Crystal record: Fe3Pt2Ni3 (P4mm)

This crystal was built from Co3Pt2Ni3 (P4mm; itself made from Ni3Fe by substitution) by replacing Co by Fe.

How was it computed?
We optimised the atoms and lattice with plane-wave LDA in Quantum ESPRESSO, keeping the symmetry. We then ran r2SCAN (VASP) on the result. For comparison we relaxed it with the machine-learned potential MACE-MPA-0.

Computing times, on virtual CPUs of a shared server
Method | k-points | One run
LDA (Quantum ESPRESSO) | 10×10×5 | 4.6 min on 8 CPUs
r2SCAN (VASP) | 10×10×5 | not given
MACE-MPA-0 | n/a | under 1 s on 1 CPU
One run is the wall time to compute the 8-atom cell from scratch, at fixed geometry with those k-points, plus any analysis of its bands, orbitals and charges, which differs between methods.

The spins were started parallel, and another order may lie lower.

Where are the atoms?
data_Fe3Pt2Ni3
_symmetry_space_group_name_H-M 'P4mm'
_symmetry_Int_Tables_number 99
_cell_length_a 3.583
_cell_length_b 3.583
_cell_length_c 7.265
_cell_angle_alpha 90
_cell_angle_beta 90
_cell_angle_gamma 90
loop_
_atom_site_label
_atom_site_fract_x
_atom_site_fract_y
_atom_site_fract_z
Fe1 0.5 0.5 0.0113
Fe2 0 0.5 0.7448
Ni1 0 0.5 0.2486
Ni2 0.5 0.5 0.5017
Pt1 0 0 0.0032
Pt2 0 0 0.4971

What does the calculation predict?
Formation energy (eV/atom): LDA gives −0.095, MACE-MPA-0 gives −0.135
Spin moment per atom (μB): LDA gives 1.33, r2SCAN gives 1.47
Volume per atom (Å³): LDA gives 11.66, MACE-MPA-0 gives 12.75
Bulk modulus (GPa): MACE-MPA-0 gives 197

It has no band gap in LDA, and the states at the Fermi level are mainly Fe d and Ni d. In VASP, LDA gives a spin moment per atom of 1.22 μB.

What is known of its stability?
At 0 K, MACE-MPA-0 finds no imaginary vibration in a supercell of 32 atoms.